Relaxed structures: ZnSO4

Biaxial strain was applied to ZnSO4 in the (100) plane. Positive strain is tensile. The atoms and the rest of the lattice relaxed, so that the only stress is the imposed one.

ZnSO4 (Pnma), unstable to distortion according to a learned potential, relaxed in PBE (VASP):
{"group": "Pnma", "cell": {"a": 8.702, "b": 6.835, "c": 4.845}, "sites": [["O", "4c", 0.124, 0.25, 0.7598], ["O", "4c", 0.1481, 0.75, 0.9535], ["O", "8d", 0.1253, 0.069, 0.3297], ["S", "4c", 0.1775, 0.25, 0.4672], ["Zn", "4a", 0, 0, 0]]}

ZnSO4 (Pnma), -1% biaxial strain in the (100) plane, relaxed in PBE (VASP):
{"group": "Pnma", "cell": {"a": 8.762, "b": 6.766, "c": 4.797}, "sites": [["O", "4c", 0.1258, 0.25, 0.7668], ["O", "4c", 0.1489, 0.75, 0.9534], ["O", "8d", 0.1252, 0.0672, 0.3332], ["S", "4c", 0.1781, 0.25, 0.4702], ["Zn", "4a", 0, 0, 0]]}

ZnSO4 (Pnma), -2% biaxial strain in the (100) plane, relaxed in PBE (VASP):
{"group": "Pnma", "cell": {"a": 8.82, "b": 6.698, "c": 4.748}, "sites": [["O", "4c", 0.1276, 0.25, 0.7733], ["O", "4c", 0.1497, 0.75, 0.9529], ["O", "8d", 0.1252, 0.0654, 0.3363], ["S", "4c", 0.1787, 0.25, 0.4729], ["Zn", "4a", 0, 0, 0]]}

ZnSO4 (Pnma), -3% biaxial strain in the (100) plane, relaxed in PBE (VASP):
{"group": "Pnma", "cell": {"a": 8.881, "b": 6.629, "c": 4.7}, "sites": [["O", "4c", 0.1292, 0.25, 0.7797], ["O", "4c", 0.1505, 0.75, 0.9522], ["O", "8d", 0.1253, 0.0634, 0.3394], ["S", "4c", 0.1794, 0.25, 0.4755], ["Zn", "4a", 0, 0, 0]]}

ZnSO4 (Pnma), -3% biaxial strain in the (100) plane, other dimensions held, relaxed in PBE (VASP):
{"group": "Pnma", "cell": {"a": 8.702, "b": 6.629, "c": 4.7}, "sites": [["O", "4c", 0.1312, 0.25, 0.7819], ["O", "4c", 0.1467, 0.75, 0.9507], ["O", "8d", 0.1253, 0.0632, 0.3423], ["S", "4c", 0.1799, 0.25, 0.4771], ["Zn", "4a", 0, 0, 0]]}
